Relaxed structures: Ge3Si2C

Shear strain was applied to Ge3Si2C between [001] and [010]. The strain is the decrease of the right angle between them, in hundredths of a radian. Indices refer to the conventional cell of the ordered crystal (Cm). Only the atoms relaxed in the strained cells.

Ge3Si2C (Cm), +1.5% shear strain between [001] and [010], relaxed in PBEsol (GPAW):
12
Lattice="0.2334 -1.8114 5.1904 0.2605 1.8151 5.1904 -12.0884 -0.0907 -0.008" pbc="T T T"
Si -7.445 -0.047 0.03
Ge -10.97 -0.092 0.354
Ge -7.028 -0.039 2.482
Si -11.122 -0.09 2.682
C -7.791 -0.048 4.432
Si -9.677 -0.089 4.466
Ge -3.766 -0.049 5.691
Ge -1.33 0.003 5.935
Ge -5.15 -0.047 7.667
Ge -0.268 0.012 8.265
Si -4.629 -0.043 9.932
C -0.392 0.006 10.299

Ge3Si2C (Cm), +3% shear strain between [001] and [010], relaxed in PBEsol (GPAW):
12
Lattice="0.2198 -1.8096 5.1904 0.2741 1.8169 5.1904 -12.0884 -0.1814 -0.008" pbc="T T T"
Ge -10.971 -0.231 0.356
Ge -7.027 -0.089 2.482
Si -11.12 -0.118 2.682
C -7.791 -0.093 4.431
Si -9.673 -0.222 4.462
Si -7.226 -1.901 5.221
Ge -3.768 -0.103 5.69
Ge -1.332 0.006 5.938
Ge -5.152 -0.105 7.666
Ge -0.267 0.085 8.267
Si -4.629 -0.092 9.93
C -0.391 0.01 10.301

Ge3Si2C (Cm), +4.5% shear strain between [001] and [010], relaxed in PBEsol (GPAW):
12
Lattice="0.2062 -1.8077 5.1904 0.2877 1.8187 5.1904 -12.0884 -0.2721 -0.008" pbc="T T T"
Ge -10.971 -0.32 0.357
Ge -7.027 -0.128 2.481
Si -11.122 -0.214 2.683
C -7.791 -0.14 4.429
Si -9.67 -0.308 4.461
Si -7.241 -1.946 5.221
Ge -3.767 -0.151 5.69
Ge -1.333 0.01 5.939
Ge -5.152 -0.152 7.665
Ge -0.267 0.091 8.268
Si -4.63 -0.135 9.93
C -0.39 0.018 10.302
